Computed properties of CdHg4Te5 (R3m)

The starting structure is that of HgTe (F-43m), with 1/5 of the Hg replaced by Cd in one ordered arrangement.

Method
We optimised the atoms and lattice with plane-wave PBEsol in Quantum ESPRESSO, keeping the symmetry. For comparison we relaxed it with the machine-learned potential PET-MAD-S 1.6+D3(BJ).

Computing times, on virtual CPUs of a shared server
Method | k-points | One run
PBEsol (Quantum ESPRESSO) | 7×7×7 | 5.1 min on 8 CPUs
PET-MAD-S 1.6+D3(BJ) | n/a | under 1 s on 1 CPU
One run is the wall time to compute the 10-atom cell from scratch, at fixed geometry with those k-points, plus any analysis of its bands, orbitals and charges, which differs between methods.

Structure
Trigonal, R3m (No. 160, hexagonal axes), with a = 4.615 Å, c = 56.414 Å
Cd 3a (0, 0, 0.0000)
Te 3a (0, 0, 0.9501), 3a (0, 0, 0.5501), 3a (0, 0, 0.1500), 3a (0, 0, 0.7499), 3a (0, 0, 0.3497)
Hg 3a (0, 0, 0.6001), 3a (0, 0, 0.2001), 3a (0, 0, 0.8000), 3a (0, 0, 0.3999)

Cd has 4 Te at 2.82 Å; Hg has 4 Te at 2.82 to 2.83 Å.

Properties
Method | Formation energy (eV/atom) | Volume per atom (Å³) | Bulk modulus (GPa) | Highest TO phonon at Γ (cm⁻¹)
PBEsol | −0.171 | 34.69 | n/a | n/a
PET-MAD-S 1.6+D3(BJ) | −0.261 | 34.79 | 41 | 151

It has no band gap in PBEsol. The force field Stillinger-Weber disagrees on the highest TO phonon at Γ, giving 198 cm⁻¹.

Experiment
The measured band gap is 0.155 eV at 295 K (quoted by Zhou et al., 2025; on samples of about this composition whose sites are disordered), while PBEsol gives 0.00 eV.

Stability
At 0 K, PBEsol in the program VASP finds no imaginary vibration at the zone centre.